Relaxed structures: InAlO3

In InAlO3, every Al atom was replaced by Sc or Fe. Each began in the structure of InAlO3, and the atoms and the lattice relaxed within its symmetry.

InAlO3 (R-3c), unstable to distortion according to a learned potential, relaxed in LDA (SIESTA):
{"group": "R-3c", "cell": {"a": 5.147, "c": 12.695}, "sites": [["Al", "6b", 0, 0, 0], ["In", "6a", 0, 0, 0.25], ["O", "18e", 0, 0.4014, 0.25]]}

InScO3 (R-3c), unstable to distortion according to a learned potential, relaxed in LDA (SIESTA):
{"group": "R-3c", "cell": {"a": 5.471, "c": 13.792}, "sites": [["In", "6a", 0, 0, 0.25], ["O", "18e", 0, 0.3733, 0.75], ["Sc", "6b", 0, 0, 0]]}

InFeO3 (R-3c), spin-polarized, unstable to distortion according to a learned potential, relaxed in LDA (SIESTA):
{"group": "R-3c", "cell": {"a": 5.257, "c": 12.343}, "sites": [["Fe", "6b", 0, 0, 0], ["In", "6a", 0, 0, 0.25], ["O", "18e", 0, 0.3973, 0.25]]}

InFeO3 (R-3c), held on the lattice of InAlO3, spin-polarized, relaxed in PBEsol (VASP):
{"group": "R-3c", "cell": {"a": 5.182, "c": 12.843}, "sites": [["Fe", "6b", 0, 0, 0], ["In", "6a", 0, 0, 0.25], ["O", "18e", 0, 0.3986, 0.25]]}

InFeO3 (R-3c), held on the lattice of InAlO3, spin-polarized, relaxed in LDA (SIESTA):
{"group": "R-3c", "cell": {"a": 5.147, "c": 12.696}, "sites": [["Fe", "6b", 0, 0, 0], ["In", "6a", 0, 0, 0.25], ["O", "18e", 0, 0.4007, 0.75]]}
